Crystal record: HgHO (C2/m)

HgHO was built from InHS (P-1) by replacing S by O, then replacing In by Hg.

VASP relaxed the cell in rev-vdW-DF2, with PBE PAW potentials (H, O, Hg), a 520 eV cutoff, Gaussian smearing of 0.1 eV. That geometry also served for the hybrid HSE06+D3(BJ) (VASP). A copy was also relaxed with r2SCAN+D3(BJ) (VASP).

Computing times, on virtual CPUs of a shared Intel Xeon server
Method | k-points | One run
rev-vdW-DF2 (VASP) | 12×12×4 | 4.5 min on 1 CPU
r2SCAN+D3(BJ) (VASP) | 12×12×4 | 2.6 min on 4 CPUs
r2SCANh (VASP) | 7×7×2 | 4.7 min on 16 CPUs
HSE06+D3(BJ) (VASP) | 7×7×2 | 13 min on 16 CPUs
One run is the wall time to compute the 6-atom cell from scratch, at fixed geometry with those k-points, plus any analysis of its bands, orbitals and charges, which differs between methods.

An atom moved by 1.1 Å as the cell relaxed, so its bonds may not be those that it was built with. The cell's proportions changed by 90% as it relaxed. Spin-orbit coupling is left out of the properties listed below, though the crystal holds Hg.

{"space_group": "C2/m (No. 12)", "abc_angstrom": [6.086, 4.001, 8.597], "angles": [90, 98.46, 90], "sites": [["H", "4i", 0.0291, 0, 0.0421], ["O", "4i", 0.1652, 0, 0.3447], ["Hg", "4i", 0.2276, 0, 0.6651]]}

Band gap (eV): rev-vdW-DF2 gives 0.17, HSE06+D3(BJ) gives 0.75, r2SCAN+D3(BJ) gives 0.40
Formation energy (eV/atom): rev-vdW-DF2 gives −0.129, r2SCAN+D3(BJ) gives −0.120
Volume per atom (Å³): rev-vdW-DF2 gives 17.26, r2SCAN+D3(BJ) gives 16.17
Bulk modulus (GPa): rev-vdW-DF2 gives 28

The rev-vdW-DF2 gap is so narrow that the bands may be crossed or inverted. VdW-DF2 in the program VASP disagrees on the volume per atom, giving 18.99 Å³. Local-orbital LDA in the program SIESTA has no result, as its relaxation didn't settle in 14 steps. The machine-learned potential SevenNet-0+D3(BJ) has no result, as it relaxes the crystal to another structure.

At 0 K, rev-vdW-DF2 finds no imaginary vibration at the zone centre, though vdW-DF2 in the program VASP finds almost no stiffness against one strain.